Relaxed structures: ZrTa2Nb3

Films of ZrTa2Nb3 with (110) faces were cut to different thicknesses. Each has the bulk's composition, and bare surfaces. The in-plane lattice was held at the bulk's, and all atoms relaxed.

The (110) surface of ZrTa2Nb3 (P4/mmm), 4.7 Å film, relaxed in r2SCAN:
12
Lattice="10.1516 0 0 0 4.7166 0 0 0 15.3358" pbc="T T F"
Zr 0 2.358 6.501
Nb 5.076 0 6.574
Ta 3.446 2.358 6.595
Ta 6.706 2.358 6.595
Nb 1.85 0 6.669
Nb 8.301 0 6.669
Ta 3.446 0 8.741
Ta 6.706 0 8.741
Nb 1.85 2.358 8.667
Nb 8.301 2.358 8.667
Zr 0 0 8.834
Nb 5.076 2.358 8.761

The (110) surface of ZrTa2Nb3 (P4/mmm), 4.7 Å film, relaxed in PBEsol:
12
Lattice="10.0482 0 0 0 4.6715 0 0 0 15.3358" pbc="T T F"
Zr 0 2.336 6.493
Nb 5.024 0 6.604
Ta 3.397 2.336 6.588
Ta 6.651 2.336 6.588
Nb 1.811 0 6.673
Nb 8.237 0 6.673
Ta 3.397 0 8.748
Ta 6.651 0 8.748
Nb 1.811 2.336 8.663
Nb 5.024 2.336 8.732
Nb 8.237 2.336 8.663
Zr 0 0 8.842

The (110) surface of ZrTa2Nb3 (P4/mmm), 7.0 Å film, relaxed in r2SCAN:
18
Lattice="10.1516 0 0 0 4.7166 0 0 0 17.6715" pbc="T T F"
Nb 5.076 0 6.549
Zr 0 2.358 6.476
Nb 1.937 0 6.562
Nb 8.214 0 6.562
Ta 3.409 2.358 6.624
Ta 6.742 2.358 6.624
Zr 0 0 8.836
Ta 3.431 0 8.836
Ta 6.72 0 8.836
Nb 1.761 2.358 8.836
Nb 5.076 2.358 8.836
Nb 8.391 2.358 8.836
Ta 3.409 2.358 11.048
Ta 6.742 2.358 11.048
Nb 1.937 0 11.109
Nb 5.076 0 11.122
Nb 8.214 0 11.109
Zr 0 2.358 11.195

The (110) surface of ZrTa2Nb3 (P4/mmm), 7.0 Å film, relaxed in PBEsol:
18
Lattice="10.0482 0 0 0 4.6715 0 0 0 17.6715" pbc="T T F"
Zr 0 2.336 6.489
Nb 1.895 0 6.581
Nb 5.024 0 6.572
Nb 8.153 0 6.581
Ta 3.37 2.336 6.624
Ta 6.679 2.336 6.624
Zr 0 0 8.836
Ta 3.391 0 8.836
Ta 6.658 0 8.836
Nb 1.737 2.336 8.836
Nb 5.024 2.336 8.836
Nb 8.311 2.336 8.836
Ta 3.37 2.336 11.047
Ta 6.679 2.336 11.047
Nb 1.895 0 11.091
Nb 5.024 0 11.1
Nb 8.153 0 11.091
Zr 0 2.336 11.183

The (110) surface of ZrTa2Nb3 (P4/mmm), 9.3 Å film, relaxed in r2SCAN:
24
Lattice="10.1516 0 0 0 4.7166 0 0 0 20.0073" pbc="T T F"
Zr 0 2.358 6.403
Nb 1.951 0 6.587
Nb 5.076 0 6.573
Nb 8.2 0 6.587
Ta 3.431 2.358 6.635
Ta 6.72 2.358 6.635
Zr 0 0 8.746
Nb 1.784 2.358 8.769
Nb 5.076 2.358 8.845
Nb 8.368 2.358 8.769
Ta 3.402 0 8.862
Ta 6.75 0 8.862
Ta 3.402 2.358 11.145
Ta 6.75 2.358 11.145
Nb 1.784 0 11.239
Nb 5.076 0 11.162
Nb 8.368 0 11.239
Zr 0 2.358 11.262
Ta 3.431 0 13.373
Ta 6.72 0 13.373
Nb 1.951 2.358 13.42
Nb 5.076 2.358 13.434
Nb 8.2 2.358 13.42
Zr 0 0 13.604

The (110) surface of ZrTa2Nb3 (P4/mmm), 9.3 Å film, relaxed in PBEsol:
24
Lattice="10.0482 0 0 0 4.6715 0 0 0 20.0073" pbc="T T F"
Zr 0 2.336 6.434
Nb 1.895 0 6.614
Nb 5.024 0 6.592
Nb 8.154 0 6.614
Ta 3.395 2.336 6.65
Ta 6.653 2.336 6.65
Zr 0 0 8.773
Nb 1.758 2.336 8.791
Nb 8.29 2.336 8.791
Ta 3.367 0 8.865
Ta 6.682 0 8.865
Nb 5.024 2.336 8.852
Ta 3.367 2.336 11.142
Ta 6.682 2.336 11.142
Nb 1.758 0 11.216
Nb 5.024 0 11.155
Nb 8.29 0 11.216
Zr 0 2.336 11.234
Ta 3.395 0 13.357
Ta 6.653 0 13.357
Nb 1.895 2.336 13.393
Nb 5.024 2.336 13.415
Nb 8.154 2.336 13.393
Zr 0 0 13.574
